Triclinic LuSc5Se4P4 from first principles

This crystal was modelled from Sc3Se2S2 (C2/m) by replacing 16.7% of the Sc by Lu in an ordered pattern, then replacing S by P.

VASP relaxed the cell in r2SCAN, with PBE PAW potentials (P, Sc_sv, Se, Lu), a 520 eV cutoff, Gaussian smearing of 0.1 eV. A copy was also relaxed with PBEsol (VASP) and the machine-learned potential MACE-MPA-0.

Computing times, on virtual CPUs of a shared Intel Xeon server
Method | k-points | One run
r2SCAN (VASP) | 6×6×5 | 5 min on 16 CPUs
PBEsol (VASP) | 6×6×5 | 3.2 min on 12 CPUs
MACE-MPA-0 | n/a | under 1 s on 1 CPU
One run is the wall time to compute the 14-atom cell from scratch, at fixed geometry with those k-points, plus any analysis of its bands, orbitals and charges, which differs between methods.

The formation energy's elemental references include orthorhombic P. The density of states is a broadened average over interpolated bands, and can be 20% or more from the value at the Fermi level itself.

The crystal is triclinic (P-1). Its primitive cell in POSCAR format:
LuSc5Se4P4
1.0
6.3502 1.8942 0.0165
-0.0023 7.5847 -0.0015
-1.0974 3.7914 6.5854
P Lu Sc Se
4 1 5 4
Direct
0.7416 0.7548 0.111
0.7433 0.2618 0.1131
0.2584 0.2452 0.889
0.2567 0.7382 0.8869
0 0 0
0 0.5 0
0.4918 0.5024 0.7502
0.4868 0.0034 0.7492
0.5082 0.4976 0.2498
0.5132 0.9966 0.2508
0.2597 0.7484 0.376
0.255 0.2495 0.3702
0.7403 0.2516 0.624
0.745 0.7505 0.6298

Property | Method and value
Formation energy (eV/atom) | r2SCAN gives −1.577, PBEsol gives −1.382, MACE-MPA-0 gives −1.414
Volume per atom (Å³) | r2SCAN gives 22.67, PBEsol gives 21.64, MACE-MPA-0 gives 22.76
Bulk modulus (GPa) | MACE-MPA-0 gives 50
Density of states within 0.4 eV of E_F (states/eV per atom) | r2SCAN gives 0.41, PBEsol gives 0.42

It has no band gap in r2SCAN, and the states at the Fermi level are mainly P p, Se p and Sc d.

At 0 K, MACE-MPA-0 finds no imaginary vibration in a supercell of 28 atoms.